Relaxed structures: Hg2ZnTe3

Films of Hg2ZnTe3 with (010) faces were cut to different thicknesses. Each has the bulk's composition, and bare surfaces. Indices refer to the conventional cell of the ordered crystal (Imm2). On the cubic axes of the simpler crystal in which Zn and Hg aren't told apart, (010) is of the type {110}. The in-plane lattice was held at the bulk's, and all atoms relaxed.

The (010) surface of Hg2ZnTe3 (Imm2), 6.7 Å film, relaxed in r2SCAN:
6
Lattice="4.5279 0 0 0 6.4331 0 0 0 17.3678" pbc="T T F"
Te 2.264 1.697 6.342
Hg 0 0.241 6.984
Zn 2.264 2.934 8.684
Te 0 4.448 8.684
Hg 0 0.241 10.384
Te 2.264 1.697 11.026

The (010) surface of Hg2ZnTe3 (Imm2), 6.7 Å film, relaxed in LDA:
6
Lattice="4.4372 0 0 -0.0001 6.3003 0 0 0 17.3678" pbc="T T F"
Te 2.219 1.669 6.38
Hg 0 0.239 7.039
Zn 2.219 2.87 8.684
Te 0 4.339 8.684
Hg 0 0.239 10.329
Te 2.219 1.669 10.988

The (010) surface of Hg2ZnTe3 (Imm2), 13.3 Å film, relaxed in r2SCAN:
12
Lattice="4.5279 0 0 0 6.4331 0 0 0 24.0421" pbc="T T F"
Te 2.264 1.738 6.252
Hg 0 0.347 7.045
Zn 2.264 3.11 8.481
Te 0 4.554 8.699
Te 2.264 1.606 10.711
Hg 0 6.336 10.966
Hg 2.264 3.119 13.076
Te 0 4.823 13.331
Te 2.264 1.337 15.343
Zn 0 6.327 15.561
Hg 2.264 3.563 16.997
Te 0 4.955 17.79

The (010) surface of Hg2ZnTe3 (Imm2), 13.3 Å film, relaxed in LDA:
12
Lattice="4.4372 0 0 -0.0001 6.3003 0 0 0 24.0421" pbc="T T F"
Te 2.219 1.703 6.366
Hg 0 0.334 7.154
Zn 2.219 3.04 8.564
Te 0 4.448 8.773
Te 2.219 1.583 10.751
Hg 0 6.218 10.963
Hg 2.219 3.068 13.079
Te 0 4.733 13.291
Te 2.219 1.298 15.269
Zn 0 6.19 15.478
Hg 2.219 3.484 16.888
Te 0 4.853 17.676

The (010) surface of Hg2ZnTe3 (Imm2), 20.0 Å film, relaxed in r2SCAN:
18
Lattice="4.5279 0 0 0 6.4331 0 0 0 30.7163" pbc="T T F"
Te 2.264 1.773 6.201
Hg 0 0.375 6.971
Zn 2.264 3.128 8.443
Te 0 4.577 8.617
Te 2.264 1.651 10.685
Hg 0 6.378 10.848
Hg 2.264 3.133 13.102
Te 0 4.845 13.213
Te 2.264 1.393 15.358
Zn 0 6.388 15.358
Te 0 4.845 17.503
Hg 2.264 3.133 17.614
Hg 0 6.378 19.868
Te 2.264 1.651 20.031
Te 0 4.577 22.099
Zn 2.264 3.128 22.273
Hg 0 0.375 23.745
Te 2.264 1.773 24.515

The (010) surface of Hg2ZnTe3 (Imm2), 20.0 Å film, relaxed in LDA:
18
Lattice="4.4372 0 0 -0.0001 6.3003 0 0 0 30.7163" pbc="T T F"
Te 2.218 1.734 6.385
Hg 0 0.358 7.153
Zn 2.219 3.055 8.595
Te 0 4.468 8.763
Te 2.219 1.619 10.79
Hg 0 6.25 10.926
Hg 2.219 3.082 13.154
Te 0 4.754 13.254
Te 2.219 1.372 15.358
Zn 0 6.268 15.358
Te 0 4.754 17.462
Hg 2.219 3.082 17.562
Hg 0 6.25 19.79
Te 2.219 1.619 19.926
Te 0 4.468 21.953
Zn 2.219 3.055 22.121
Hg 0 0.358 23.563
Te 2.218 1.734 24.331
